Relaxed structures: Mn5FePt2Ni8

Biaxial strain was applied to Mn5FePt2Ni8 in the (001) plane. Positive strain is tensile. Indices refer to the conventional cell of the ordered crystal (P-1). The atoms and the rest of the lattice relaxed, so that the only stress is the imposed one.

Mn5FePt2Ni8 (P-1), -1% biaxial strain in the (001) plane, spin-polarized, relaxed in PBEsol:
{"group": "P-1", "cell": {"a": 4.331, "b": 6.674, "c": 6.809, "alpha": 105.05, "beta": 92.15, "gamma": 101.67}, "sites": [["Fe", "1f", 0.5, 0, 0.5], ["Mn", "1g", 0, 0.5, 0.5], ["Mn", "2i", 0.1281, 0.8824, 0.7503], ["Mn", "2i", 0.3875, 0.6294, 0.2508], ["Ni", "2i", 0.0543, 0.1859, 0.6187], ["Ni", "2i", 0.1785, 0.5605, 0.8618], ["Ni", "2i", 0.3174, 0.939, 0.1367], ["Ni", "2i", 0.4387, 0.3114, 0.38], ["Pt", "2i", 0.25, 0.2516, 0.0023]]}

Mn5FePt2Ni8 (P-1), -1% biaxial strain in the (001) plane, spin-polarized, relaxed in r2SCAN (doubtful):
{"group": "P-1", "cell": {"a": 4.296, "b": 6.865, "c": 6.968, "alpha": 102.91, "beta": 97.09, "gamma": 97.97}, "sites": [["Fe", "1f", 0.5, 0, 0.5], ["Mn", "1g", 0, 0.5, 0.5], ["Mn", "2i", 0.1186, 0.8807, 0.7584], ["Mn", "2i", 0.393, 0.6184, 0.2465], ["Ni", "2i", 0.044, 0.1851, 0.6166], ["Ni", "2i", 0.1719, 0.5615, 0.8673], ["Ni", "2i", 0.3211, 0.9364, 0.1435], ["Ni", "2i", 0.4492, 0.3048, 0.382], ["Pt", "2i", 0.2537, 0.2483, 0.001]]}

Mn5FePt2Ni8 (P-1), -2% biaxial strain in the (001) plane, spin-polarized, relaxed in PBEsol:
{"group": "P-1", "cell": {"a": 4.287, "b": 6.607, "c": 6.761, "alpha": 105.88, "beta": 90.79, "gamma": 101.68}, "sites": [["Fe", "1f", 0.5, 0, 0.5], ["Mn", "1g", 0, 0.5, 0.5], ["Mn", "2i", 0.127, 0.8704, 0.7408], ["Mn", "2i", 0.3717, 0.6281, 0.2579], ["Ni", "2i", 0.0628, 0.1865, 0.6198], ["Ni", "2i", 0.1848, 0.5588, 0.861], ["Ni", "2i", 0.3161, 0.9409, 0.1383], ["Ni", "2i", 0.4379, 0.3153, 0.3809], ["Pt", "2i", 0.2493, 0.2495, 0.0001]]}

Mn5FePt2Ni8 (P-1), -2% biaxial strain in the (001) plane, spin-polarized, relaxed in r2SCAN (doubtful):
{"group": "P-1", "cell": {"a": 4.253, "b": 6.796, "c": 7.015, "alpha": 102.45, "beta": 97.33, "gamma": 97.98}, "sites": [["Fe", "1f", 0.5, 0, 0.5], ["Mn", "1g", 0, 0.5, 0.5], ["Mn", "2i", 0.1201, 0.88, 0.7585], ["Mn", "2i", 0.3921, 0.6186, 0.2467], ["Ni", "2i", 0.0454, 0.1847, 0.6166], ["Ni", "2i", 0.1712, 0.5604, 0.8653], ["Ni", "2i", 0.3205, 0.9368, 0.1457], ["Ni", "2i", 0.4479, 0.3054, 0.3821], ["Pt", "2i", 0.2544, 0.2479, 0.001]]}

Mn5FePt2Ni8 (P-1), -3% biaxial strain in the (001) plane, spin-polarized, relaxed in PBEsol (doubtful):
{"group": "P-1", "cell": {"a": 4.243, "b": 6.54, "c": 6.839, "alpha": 105.23, "beta": 91.22, "gamma": 101.67}, "sites": [["Fe", "1f", 0.5, 0, 0.5], ["Mn", "1g", 0, 0.5, 0.5], ["Mn", "2i", 0.1253, 0.8691, 0.7404], ["Mn", "2i", 0.37, 0.6267, 0.2591], ["Ni", "2i", 0.0633, 0.1845, 0.62], ["Ni", "2i", 0.1863, 0.5583, 0.8626], ["Ni", "2i", 0.3178, 0.94, 0.1399], ["Ni", "2i", 0.4372, 0.3119, 0.3814], ["Pt", "2i", 0.2482, 0.2492, 0.0011]]}

Mn5FePt2Ni8 (P-1), -3% biaxial strain in the (001) plane, spin-polarized, relaxed in r2SCAN (doubtful):
{"group": "P-1", "cell": {"a": 4.211, "b": 6.727, "c": 7.066, "alpha": 102.01, "beta": 97.53, "gamma": 98.0}, "sites": [["Fe", "1f", 0.5, 0, 0.5], ["Mn", "1g", 0, 0.5, 0.5], ["Mn", "2i", 0.122, 0.8794, 0.7587], ["Mn", "2i", 0.3918, 0.6188, 0.2472], ["Ni", "2i", 0.0465, 0.1843, 0.6165], ["Ni", "2i", 0.1699, 0.559, 0.8634], ["Ni", "2i", 0.3193, 0.9371, 0.1483], ["Ni", "2i", 0.4464, 0.3059, 0.3822], ["Pt", "2i", 0.2558, 0.2475, 0.0011]]}

Mn5FePt2Ni8 (P-1), -3% biaxial strain in the (001) plane, other dimensions held, spin-polarized, relaxed in PBEsol (doubtful):
{"group": "P-1", "cell": {"a": 4.243, "b": 6.54, "c": 6.741, "alpha": 105.16, "beta": 91.72, "gamma": 101.67}, "sites": [["Fe", "1f", 0.5, 0, 0.5], ["Mn", "1g", 0, 0.5, 0.5], ["Mn", "2i", 0.1265, 0.8691, 0.7408], ["Mn", "2i", 0.3694, 0.6271, 0.2589], ["Ni", "2i", 0.0633, 0.1845, 0.6196], ["Ni", "2i", 0.1862, 0.5586, 0.8633], ["Ni", "2i", 0.3176, 0.9397, 0.139], ["Ni", "2i", 0.4373, 0.3123, 0.3816], ["Pt", "2i", 0.2484, 0.2492, 0.001]]}

Mn5FePt2Ni8 (P-1), -3% biaxial strain in the (001) plane, other dimensions held, spin-polarized, relaxed in r2SCAN (doubtful):
{"group": "P-1", "cell": {"a": 4.208, "b": 6.726, "c": 6.908, "alpha": 102.96, "beta": 96.69, "gamma": 97.96}, "sites": [["Fe", "1f", 0.5, 0, 0.5], ["Mn", "1g", 0, 0.5, 0.5], ["Mn", "2i", 0.1204, 0.8794, 0.7574], ["Mn", "2i", 0.3896, 0.6193, 0.2467], ["Ni", "2i", 0.0473, 0.1849, 0.6165], ["Ni", "2i", 0.1734, 0.5602, 0.8645], ["Ni", "2i", 0.3202, 0.9375, 0.1449], ["Ni", "2i", 0.4474, 0.3066, 0.3825], ["Pt", "2i", 0.2534, 0.2482, 0.0009]]}
